GaSbOS2 (P4/nmm)

GaSbOS2 was built from BiSbOS2 (P4/nmm) by replacing Bi by Ga.

Method
The geometry is from r2SCAN+D3(BJ) (our DFT code, 500 eV cutoff) under symmetry constraints. Values from the hybrid HSE06+D3(BJ) (our DFT code) and rVV10 (our DFT code) follow a separate relaxation.

Computing times, on virtual CPUs of a shared AMD EPYC server
Method | k-points | One run
r2SCAN+D3(BJ) (our DFT code) | 9×9×3 | 40 s on 1 CPU
rVV10 (our DFT code) | 9×9×3 | 34 s on 1 CPU
rMS-RPBEl (VASP) | 9×9×3 | not given
r2SCAN+rVV10 (VASP) | 9×9×3 | not given
HSE06+D3(BJ) (our DFT code) | 9×9×3 | 38 s on 6 CPUs
One run is the wall time to compute the 10-atom cell from scratch, at fixed geometry with those k-points, plus any analysis of its bands, orbitals and charges, which differs between methods.

A machine-learned potential finds that this structure, once disturbed, distorts and gains at least 224 meV per atom. The formation energy's elemental references include the S8 molecule. HSE06+D3(BJ) (our DFT code): In tests on layered crystals, this functional made a layer's own lattice about 1% too small, and put the layers about 3% too close. HSE06+D3(BJ) tends to make a metal's bands too wide and its moments too large, so a GGA is often nearer to measurement. The density of states is a broadened average over interpolated bands, and can be 20% or more from the value at the Fermi level itself.

Properties
Property | Method and value
Formation energy (eV/atom) | r2SCAN+D3(BJ) gives −0.648, HSE06+D3(BJ) gives −0.617, rVV10 gives −0.628
Volume per atom (Å³) | r2SCAN+D3(BJ) gives 18.37, HSE06+D3(BJ) gives 17.64, rVV10 gives 19.59
Density of states at E_F (states/eV per atom) | r2SCAN+D3(BJ) gives 0.14, HSE06+D3(BJ) gives 0.10, rVV10 gives 0.20
Highest phonon at Γ (cm⁻¹) | r2SCAN+D3(BJ) gives 574, HSE06+D3(BJ) gives 598, rVV10 gives 515

It has no band gap in r2SCAN+D3(BJ). It has none in HSE06+D3(BJ) either.

Stability
At 0 K, r2SCAN+D3(BJ) finds it unstable, with imaginary vibration at the zone centre (down to 127i cm⁻¹).

Structure
The crystal is tetragonal, P4/nmm (No. 129, origin choice 1), with a = 3.672 Å, c = 13.624 Å. Its sites are O 2a (0, 0, 0); S 2c (1/2, 0, 0.3872), 2c (0, 1/2, 0.1770); Sb 2c (0, 1/2, 0.3523); Ga 2c (1/2, 0, 0.0640).